Computed properties of La2Mg6SiGe (Amm2)

This crystal was modelled from LaZn3Si (I4mm) by replacing 50% of the Si by Ge in an ordered pattern, then replacing Zn by Mg.

How was it computed?
r2SCAN: meta-GGA DFT, gave the structure
PBEsol: plane-wave DFT, relaxed for itself
PET-OMat-S: machine-learned potential, relaxed for itself
HISS: hybrid DFT, relaxed for itself

Computing times, on virtual CPUs of a shared AMD EPYC server
Method | k-points | One run
r2SCAN | 7×6×7 | 2.2 min on 1 CPU
PBEsol | 7×6×7 | 94 s on 1 CPU
r2SCAN+SOC | 7×6×7 | 2.3 min on 2 CPUs
HISS | 7×6×7 | 63 s on 12 CPUs
HSE06 | 7×6×7 | 58 s on 12 CPUs
PET-OMat-S | n/a | under 1 s on 1 CPU
One run is the wall time to compute the 10-atom cell from scratch, at fixed geometry with those k-points, plus any analysis of its bands, orbitals and charges, which differs between methods.

HISS tends to make a metal's bands too wide and its moments too large, so a GGA is often nearer to measurement. HISS is a doubly range-separated hybrid on PBE, with exact exchange only at middle range. The density of states is a broadened average over interpolated bands, and can be 20% or more from the value at the Fermi level itself.

Where are the atoms?
The crystal is orthorhombic (Amm2). Its primitive cell in fractional coordinates:
a, b, c = 6.21, 6.208, 7.056 Å; α, β, γ = 90°, 116.11°, 90°
Ge 0.5986 0 0.1973
Si 0.0988 0.5 0.1975
Mg 0.8921 0.5 0.7842
Mg 0.3909 0 0.7818
Mg 0.4839 0.2513 0.4692
Mg 0.9853 0.7487 0.4692
Mg 0.9853 0.2513 0.4692
Mg 0.4839 0.7487 0.4692
La 0.0158 0 0.0315
La 0.5156 0.5 0.0312

What is known of its stability?
At 0 K, PET-OMat-S finds no imaginary vibration in a supercell of 80 atoms.

What does the calculation predict?
Method | Formation energy (eV/atom) | Volume per atom (Å³) | Bulk modulus (GPa) | Density of states at E_F (states/eV per atom)
r2SCAN | −0.356 | 24.43 | n/a | 0.43
PBEsol | −0.319 | 23.83 | n/a | 0.46
PET-OMat-S | −0.309 | 24.52 | 47 | n/a
HISS | n/a | 24.34 | n/a | 0.36

It has no band gap in r2SCAN. It has none in HISS or HSE06 either.